Relaxed structures: SnGeO4

In SnGeO4, a fraction x of the Sn atoms was replaced by Ti. Every composition used one cell of 12 atoms with 2 of these sites, and the atoms and the lattice relaxed.

TiSnGe2O8 (Immm), relaxed in HSE06 (VASP):
{"group": "Immm", "cell": {"a": 5.93, "b": 6.402, "c": 6.471}, "sites": [["Ge", "4e", 0.2498, 0.5, 0.5], ["O", "4i", 0, 0, 0.1851], ["O", "4j", 0, 0.5, 0.3122], ["O", "8n", 0.238, 0.2955, 0], ["Sn", "2c", 0, 0, 0.5], ["Ti", "2d", 0, 0.5, 0]]}

TiSnGe2O8 (Immm), relaxed in PBEsol (GPAW):
{"group": "Immm", "cell": {"a": 5.956, "b": 6.439, "c": 6.497}, "sites": [["Ge", "4e", 0.249, 0, 0], ["O", "4i", 0, 0, 0.1888], ["O", "4j", 0, 0.5, 0.3142], ["O", "8n", 0.2377, 0.2039, 0.5], ["Sn", "2d", 0, 0.5, 0], ["Ti", "2c", 0, 0, 0.5]]}

TiSnGe2O8 (Immm), relaxed in r2SCAN (VASP):
{"group": "Immm", "cell": {"a": 5.954, "b": 6.419, "c": 6.488}, "sites": [["Ge", "4e", 0.2497, 0.5, 0.5], ["O", "4i", 0, 0, 0.1854], ["O", "4j", 0, 0.5, 0.3119], ["O", "8n", 0.2383, 0.295, 0], ["Sn", "2c", 0, 0, 0.5], ["Ti", "2d", 0, 0.5, 0]]}

TiGeO4 (Cmmm), relaxed in HSE06 (VASP):
{"group": "Cmmm", "cell": {"a": 6.371, "b": 6.405, "c": 2.891}, "sites": [["Ge", "2a", 0, 0, 0], ["O", "4g", 0.1993, 0.5, 0], ["O", "4j", 0, 0.1899, 0.5], ["Ti", "2c", 0, 0.5, 0.5]]}
